Relaxed structures: Sb3Te2

In Sb3Te2, every Te atom was replaced by S or Se. Each began in the structure of Sb3Te2, and the atoms and the lattice relaxed within its symmetry.

Sb3Te2 (R-3m), relaxed in LDA (VASP):
{"group": "R-3m", "cell": {"a": 4.206, "c": 29.203}, "sites": [["Sb", "3a", 0, 0, 0], ["Sb", "6c", 0, 0, 0.1944], ["Te", "6c", 0, 0, 0.3965]]}

Sb3Te2 (R-3m), relaxed in HSE06 (our DFT code):
{"group": "R-3m", "cell": {"a": 4.208, "c": 30.595}, "sites": [["Sb", "3a", 0, 0, 0], ["Sb", "6c", 0, 0, 0.1925], ["Te", "6c", 0, 0, 0.3934]]}

Sb3Te2 (R-3m), relaxed in WC (SIESTA) (doubtful: it relaxed to a cell whose proportions differ from the given one's by over 8%):
{"group": "R-3m", "cell": {"a": 4.277, "c": 29.38}, "sites": [["Sb", "3a", 0, 0, 0], ["Sb", "6c", 0, 0, 0.1942], ["Te", "6c", 0, 0, 0.3964]]}

Sb3S2 (R-3m), unstable to distortion according to a learned potential, relaxed in LDA (VASP):
{"group": "R-3m", "cell": {"a": 3.944, "c": 27.225}, "sites": [["S", "6c", 0, 0, 0.3893], ["Sb", "3a", 0, 0, 0], ["Sb", "6c", 0, 0, 0.1981]]}

Sb3S2 (R-3m), unstable to distortion according to a learned potential, relaxed in HSE06 (our DFT code):
{"group": "R-3m", "cell": {"a": 4.012, "c": 27.795}, "sites": [["S", "6c", 0, 0, 0.3867], ["Sb", "3a", 0, 0, 0], ["Sb", "6c", 0, 0, 0.1959]]}

Sb3S2 (R-3m), unstable to distortion according to a learned potential, relaxed in WC (SIESTA):
{"group": "R-3m", "cell": {"a": 4.026, "c": 27.241}, "sites": [["S", "6c", 0, 0, 0.3896], ["Sb", "3a", 0, 0, 0], ["Sb", "6c", 0, 0, 0.1978]]}

Sb3Se2 (R-3m), relaxed in r2SCAN (our DFT code):
{"group": "R-3m", "cell": {"a": 4.102, "c": 29.335}, "sites": [["Sb", "3a", 0, 0, 0], ["Sb", "6c", 0, 0, 0.1941], ["Se", "6c", 0, 0, 0.389]]}

Sb3Se2 (R-3m), relaxed in LDA (VASP):
{"group": "R-3m", "cell": {"a": 4.049, "c": 27.876}, "sites": [["Sb", "3a", 0, 0, 0], ["Sb", "6c", 0, 0, 0.1965], ["Se", "6c", 0, 0, 0.3924]]}

Sb3Se2 (R-3m), relaxed in HSE06 (our DFT code):
{"group": "R-3m", "cell": {"a": 4.083, "c": 28.924}, "sites": [["Sb", "3a", 0, 0, 0], ["Sb", "6c", 0, 0, 0.1945], ["Se", "6c", 0, 0, 0.3897]]}

Sb3Se2 (R-3m), relaxed in WC (SIESTA):
{"group": "R-3m", "cell": {"a": 4.115, "c": 28.407}, "sites": [["Sb", "3a", 0, 0, 0], ["Sb", "6c", 0, 0, 0.1958], ["Se", "6c", 0, 0, 0.3919]]}

Sb3Se2 (R-3m), held on the lattice of Sb3Te2, relaxed in r2SCAN (our DFT code):
{"group": "R-3m", "cell": {"a": 4.225, "c": 31.418}, "sites": [["Sb", "3a", 0, 0, 0], ["Sb", "6c", 0, 0, 0.1916], ["Se", "6c", 0, 0, 0.3832]]}

Sb3Se2 (R-3m), held on the lattice of Sb3Te2, relaxed in PBEsol (our DFT code):
{"group": "R-3m", "cell": {"a": 4.209, "c": 29.641}, "sites": [["Sb", "3a", 0, 0, 0], ["Sb", "6c", 0, 0, 0.1937], ["Se", "6c", 0, 0, 0.3879]]}

Sb3Se2 (R-3m), held on the lattice of Sb3Te2, relaxed in LDA (VASP):
{"group": "R-3m", "cell": {"a": 4.206, "c": 29.215}, "sites": [["Sb", "3a", 0, 0, 0], ["Sb", "6c", 0, 0, 0.1941], ["Se", "6c", 0, 0, 0.3886]]}

Sb3Se2 (R-3m), held on the lattice of Sb3Te2, relaxed in HSE06 (our DFT code):
{"group": "R-3m", "cell": {"a": 4.209, "c": 30.58}, "sites": [["Sb", "3a", 0, 0, 0], ["Sb", "6c", 0, 0, 0.1922], ["Se", "6c", 0, 0, 0.3847]]}

Sb3Se2 (R-3m), held on the lattice of Sb3Te2, relaxed in WC (SIESTA) (doubtful: it relaxed to a cell whose proportions differ from the given one's by over 8%):
{"group": "R-3m", "cell": {"a": 4.277, "c": 29.398}, "sites": [["Sb", "3a", 0, 0, 0], ["Sb", "6c", 0, 0, 0.194], ["Se", "6c", 0, 0, 0.3887]]}
